Pd3O4 (Cmmm)

This crystal was modelled from Ni3O4 (Cmmm) by replacing Ni by Pd.

Method
Our DFT code relaxed the cell in r2SCAN, with our DFT code's soft PAW datasets, plane waves to 500 eV, Gaussian smearing of 0.1 eV. A copy was also relaxed with the hybrid HSE06 (our DFT code) and PBEsol (our DFT code).

Computing times, on virtual CPUs of a shared AMD EPYC server
Method | k-points | One run
r2SCAN (our DFT code) | 9×9×14 | 95 s on 1 CPU
PBEsol (our DFT code) | 9×9×14 | 56 s on 1 CPU
r2SCAN+rVV10 (our DFT code) | 9×9×14 | 62 s on 1 CPU
HSE06 (our DFT code) | 7×7×11 | 54 s on 6 CPUs
HSE12s (our DFT code) | 7×7×11 | 56 s on 6 CPUs
RPA@r2SCAN (VASP) | n/a | not given
PBEsol+DMFT (w2dynamics) | 14×8×8 | not given
One run is the wall time to compute the 7-atom cell from scratch, at fixed geometry with those k-points, plus any analysis of its bands, orbitals and charges, which differs between methods. The RPA's time for a cell covers about twenty starts of its program, on the primitive cell and several k-meshes, which count as one run. DMFT's k-points and times are for primitive cells, which can have fewer atoms, and one run covers its bands and all the iterations of its loop.

A machine-learned potential finds that this structure, once disturbed, distorts and gains at least 177 meV per atom. HSE06 tends to make a metal's bands too wide and its moments too large, so a GGA is often nearer to measurement. The density of states is a broadened average over interpolated bands, and can be 20% or more from the value at the Fermi level itself.

Structure
The crystal is orthorhombic (Cmmm). Its primitive cell in JSON:
{"lattice_angstrom": [[3.2233, -4.3655, 0.0], [3.2233, 4.3655, 0.0], [0.0, 0.0, 3.0904]], "species": ["O", "O", "O", "O", "Pd", "Pd", "Pd"], "fractional": [[0.2037, 0.2037, 0.5], [0.7963, 0.7963, 0.5], [0.7705, 0.2295, 0.0], [0.2295, 0.7705, 0.0], [0.0, 0.0, 0.0], [0.0, 0.5, 0.5], [0.5, 0.0, 0.5]]}

Properties
Method | Formation energy (eV/atom) | Volume per atom (Å³) | Density of states within 0.4 eV of E_F (states/eV per atom)
r2SCAN | −0.277 | 12.42 | 0.45
HSE06 | −0.018 | 12.34 | 0.31
PBEsol | −0.235 | 12.24 | 0.46

It has no band gap in r2SCAN, and the states at the Fermi level are mainly Pd d and O p. It has none in HSE06 or HSE12s either. In VASP, PBEsol gives a formation energy of −0.280 eV/atom (while in our DFT code it gives −0.235 eV/atom). GAM in the program VASP disagrees on the volume per atom, giving 13.41 Å³. Dynamical mean-field theory (PBEsol+DMFT in w2dynamics; U = 5.2 eV and J = 0.7 eV on Pd d; a static U of 8 eV on O p) describes the paramagnet at 600 K. Such results depend on U and J, and some true Mott insulators stay metals. The paramagnet is a bad metal, in which d electrons of Pd scatter too strongly to form quasiparticles, so it has no mass enhancement. It has unscreened d moments of up to 1.6 μB.

Stability
At 0 K, r2SCAN finds it unstable, with imaginary vibration at the zone centre (down to 258i cm⁻¹). The RPA's numerical error is about 5 meV per atom in a crystal with a clear gap and 15 in one without, or at times three times that, so it doesn't resolve smaller differences. In RPA@r2SCAN (VASP), at the r2SCAN geometry, this crystal's formation energy from the elements is −0.212 eV/atom.